Crystal record: Y2SiSe (R-3m)

This crystal was modelled from Sc2SiSe (R-3m) by replacing Sc by Y.

Our DFT code relaxed the cell in r2SCAN, with our DFT code's soft PAW datasets, plane waves to 500 eV, Gaussian smearing of 0.1 eV. A copy was also relaxed with the hybrid HSE06 (our DFT code), PBEsol (our DFT code) and the hybrid HSEsol+SOC (our DFT code).

Computing times, on virtual CPUs of a shared AMD EPYC server
Method | k-points | One run
r2SCAN (our DFT code) | 11×11×11 | 55 s on 1 CPU
r2SCAN (GPAW) | 11×11×11 | not given
PBEsol (our DFT code) | 11×11×11 | 27 s on 1 CPU
TM (VASP) | 11×11×11 | not given
HSEsol+SOC (our DFT code) | 9×9×9 | 2.2 min on 16 CPUs
HSE06 (our DFT code) | 9×9×9 | 41 s on 6 CPUs
One run is the wall time to compute the 4-atom cell from scratch, at fixed geometry with those k-points, plus any analysis of its bands, orbitals and charges, which differs between methods.

The Fermi velocity is from interpolated bands, which at times puts it 10 to 20% too low. HSE06 tends to make a metal's bands too wide and its moments too large, so a GGA is often nearer to measurement. HSEsol+SOC tends to make a metal's bands too wide and its moments too large, so a GGA is often nearer to measurement. HSEsol is HSE06's screened hybrid on PBEsol in place of PBE. The density of states is a broadened average over interpolated bands, and can be 20% or more from the value at the Fermi level itself.

Property | r2SCAN | HSE06 | PBEsol | HSEsol+SOC
Formation energy (eV/atom) | −1.531 | −1.506 | −1.369 | n/a
Volume per atom (Å³) | 24.91 | 24.75 | 23.74 | 24.04
Bulk modulus (GPa) | n/a | 69 | 73 | n/a
Density of states at E_F (states/eV per atom) | 0.17 | 0.13 | 0.26 | 0.15
Shear modulus (GPa) | n/a | 46 | 42 | n/a
Debye temperature from elasticity (K) | n/a | 351 | 334 | n/a
Highest phonon at Γ (cm⁻¹) | n/a | 310 | 313 | n/a
Mean Fermi velocity (10⁵ m/s) | 5.1 | n/a | 4.6 | 5.8

It has no band gap in r2SCAN, and the states at the Fermi level are mainly Y d and Si p. It has none in HSEsol+SOC or HSE06 either. RPA@r2SCAN in the program VASP has no result, as it didn't converge within the allowed steps.

At 0 K, PBEsol finds no imaginary vibration at the zone centre.

data_Y2SiSe
_symmetry_space_group_name_H-M 'R-3m'
_symmetry_Int_Tables_number 166
_cell_length_a 4.111
_cell_length_b 4.111
_cell_length_c 20.429
_cell_angle_alpha 90
_cell_angle_beta 90
_cell_angle_gamma 120
loop_
_atom_site_label
_atom_site_fract_x
_atom_site_fract_y
_atom_site_fract_z
Si1 0 0 0
Y1 0 0 0.255
Se1 0 0 0.5